Ni6Tl4B (P63/mmc)

The starting structure is that of Rh6BSn4 (P63/mmc), with Rh replaced by Ni, and Sn replaced by Tl.

VASP relaxed the atoms and the lattice in PBE, with PBE PAW potentials (B, Ni_pv, Tl_d), a 520 eV cutoff, Gaussian smearing of 0.1 eV and 6×6×2 k-points along the computed cell's own vectors. The spins are collinear and spin–orbit coupling is left out, so no moment has an orbital part. An atom's moment is the part within a sphere round it, so the atoms' moments needn't add up to the cell's.

Computing times, on virtual CPUs of a shared server
Method | k-points | Work | Runs | Total CPU time
PBE (VASP) | 6×6×2 | 1 cell of 22 atoms, relaxed | 5 | 4.9 h
A total includes any relaxation, mostly from another method's geometry, and further runs for band edges, spin states, other properties or references, whose cells and meshes can differ.

The PBE formation energy is against the pure elements, each relaxed by the same method, and has no fitted corrections. In a test on known compounds, such values lay typically 0.05 eV per atom from measured enthalpies, and over 0.18 in one case of ten.

The crystal is hexagonal, P63/mmc (No. 194), with a = 5.410 Å, c = 13.632 Å. These and the sites are of the conventional cell, and the computed one has 22 atoms.

Element | Site | Position | Spin moment in PBE (μB)
B | 2a | 0, 0, 0 | 0.00
Ni | 12k | 0.3378, 0.1689, 0.0847 | 0.00
Tl | 2b | 0, 0, 1/4 | 0.00
Tl | 2d | 2/3, 1/3, 1/4 | 0.00
Tl | 4f | 1/3, 2/3, 0.0921 | 0.00

Property | Method and value
Net spin moment of the 22-atom cell | PBE gives 0.00 μB
Formation energy | PBE gives 0.051 eV/atom
Volume | PBE gives 15.71 Å³ per atom

In PBE the state given has no atom with a moment of 0.1 μB or more, and no gap or one of under 0.1 eV. Its spins started with sizes of 1.5 μB on Ni. The crystal was first relaxed from a start with parallel spins, and two other patterns of signs were then tried at that geometry. Both ended with much the same moments as the first. An order that wasn't tried may lie lower. The relaxation kept the symmetry of the atoms and their starting spins. Any distortions of under 0.02 Å were then averaged out.

As the formation energy is positive, the crystal is unstable against its elements in this method.